Relaxed structures: YSc2InN4

In YSc2InN4, one Sc atom in 8 was replaced by Ca, Ga or Sn. All runs used one cell of 32 atoms, in which the atoms and the lattice relaxed.

Ca substituting for Sc in YSc2InN4 (I4/mmm), 1 in 8, relaxed in PBE (VASP):
{"group": "I-42m", "cell": {"a": 6.656, "c": 18.753}, "sites": [["Ca", "2a", 0, 0, 0], ["In", "8i", 0.2497, 0.2497, 0.3754], ["N", "4e", 0, 0, 0.133], ["N", "4e", 0, 0, 0.3731], ["N", "8h", 0, 0.5, 0.1251], ["N", "8i", 0.2399, 0.2399, 0.5004], ["N", "8i", 0.2498, 0.2498, 0.75], ["Sc", "2b", 0, 0, 0.5], ["Sc", "4c", 0, 0.5, 0], ["Sc", "4d", 0, 0.5, 0.25], ["Sc", "4e", 0, 0, 0.2499], ["Y", "8i", 0.2497, 0.2497, 0.6251]]}

Ga substituting for Sc in YSc2InN4 (I4/mmm), 1 in 8, relaxed in PBE (VASP):
32
Lattice="0 0.0027 6.6597 -6.6682 0 0 3.3341 -9.2251 -3.3336" pbc="T T T"
Y -3.329 -9.193 -3.309
In -0.024 -9.197 -3.316
N 1.646 -9.219 -1.664
N -1.689 -9.019 -1.66
Ga -1.983 -6.914 -1.657
Sc 1.576 -6.914 -1.657
N -1.689 -4.808 -1.654
N 1.646 -4.608 -1.65
Y -0.043 -9.176 -0.024
N -3.332 -6.948 0.002
Y -3.329 -4.634 -0.005
In -0.024 -4.63 0.002
N -3.344 -2.303 0.014
N -0.01 -2.299 0.006
N 0.125 -6.897 0.118
N -1.67 -9.21 1.676
Sc -1.605 -6.912 1.673
Sc 1.661 -6.912 1.673
N -1.67 -4.615 1.67
N -4.994 -4.542 1.682
Sc -5.03 -2.402 1.676
Sc -1.685 -2.296 1.671
N 0.125 -6.927 3.228
N -3.332 -6.876 3.344
In -3.354 -4.597 3.334
N 0.008 -2.312 3.327
In -0.02 -0.002 3.345
Y -0.043 -4.648 3.37
N -3.326 -2.288 3.353
Sc -5.019 -2.303 5.008
Sc -1.696 -2.197 5.004
N -1.66 -0.057 4.997

Sn substituting for Sc in YSc2InN4 (I4/mmm), 1 in 8, relaxed in PBE (VASP):
{"group": "I-42m", "cell": {"a": 6.655, "c": 18.577}, "sites": [["In", "8i", 0.2478, 0.2478, 0.8733], ["N", "4e", 0, 0, 0.1256], ["N", "4e", 0, 0, 0.3784], ["N", "8h", 0, 0.5, 0.1245], ["N", "8i", 0.249, 0.249, 0.9981], ["N", "8i", 0.2496, 0.2496, 0.2497], ["Sc", "2a", 0, 0, 0], ["Sc", "4c", 0, 0.5, 0], ["Sc", "4d", 0, 0.5, 0.25], ["Sc", "4e", 0, 0, 0.2482], ["Sn", "2b", 0, 0, 0.5], ["Y", "8i", 0.2499, 0.2499, 0.125]]}
